Orthorhombic Sc2Fe3CoSi4 from first principles

The starting structure is that of ScFe2Si2 (Pma2), with the Fe on one of its sites replaced by Co.

Method
VASP relaxed the atoms and the lattice in PBE, with PBE PAW potentials (Si, Sc_sv, Fe_pv, Co), a 520 eV cutoff, Gaussian smearing of 0.1 eV and 5×4×4 k-points along the computed cell's own vectors. The spins are collinear and spin–orbit coupling is left out, so no moment has an orbital part. An atom's moment is the part within a sphere round it, so the atoms' moments needn't add up to the cell's. In a test, such moments on V to Ni lay typically 0.2 to 0.4 μB from measured ordered moments. In a test, a search of spin orders like the one below ended with antiparallel spins for three in four known antiferromagnets, and with parallel ones for seven in eight ferromagnets.

Computing times, on virtual CPUs of a shared Intel Xeon server
Method | k-points | Work | Runs | Total CPU time
PBE (VASP) | 5×4×4 | 1 cell of 20 atoms, relaxed | 3 | 3.1 h
A total includes any relaxation, mostly from another method's geometry, and further runs for band edges, spin states, other properties or references, whose cells and meshes can differ.

The PBE formation energy is against the pure elements, each relaxed by the same method, and has no fitted corrections. In a test on known compounds, such values lay typically 0.05 eV per atom from measured enthalpies, and over 0.18 in one case of ten. It doesn't show whether the crystal is stable against other compounds.

Structure
The crystal is orthorhombic, Pma2 (No. 28), with a = 5.013 Å, b = 7.018 Å, c = 7.430 Å. These and the sites are of the conventional cell, and the computed one has 20 atoms.

Element | Site | Position | Spin moment in PBE (μB)
Si | 2c | 1/4, 0.3034, 0.4179 | −0.02
Si | 2c | 3/4, 0.2053, 0.5841 | −0.01
Si | 2b | 0, 1/2, 0.9495 | 0.00
Si | 2a | 0, 0, 0.0490 | 0.00
Sc | 2c | 1/4, 0.6561, 0.2476 | −0.02
Sc | 2c | 1/4, 0.1577, 0.7515 | −0.02
Fe | 2c | 1/4, 0.2618, 0.1161 | 0.15
Fe | 2c | 3/4, 0.2390, 0.8846 | −0.26
Fe | 2a | 0, 0, 0.3846 | 1.53
Co | 2b | 0, 1/2, 0.6150 | −0.29

Results
Property | Method and value
Net spin moment of the 20-atom cell | PBE gives 1.99 μB
Formation energy | PBE gives −0.704 eV/atom
Volume | PBE gives 13.07 Å³ per atom

In PBE the state given has antiparallel spins that don't cancel, and a gap at the computed k-points. Its spins started with sizes of 3 μB on Fe and 2.5 μB on Co. The crystal was first relaxed from a start with parallel spins, and one other pattern of signs was then tried at that geometry. The first state is the one given. The other had antiparallel spins that cancel, and lay 88 meV per atom of Fe above it. An order that wasn't tried may lie lower. The relaxation kept the symmetry of the atoms and their starting spins. Any distortions of under 0.02 Å were then averaged out.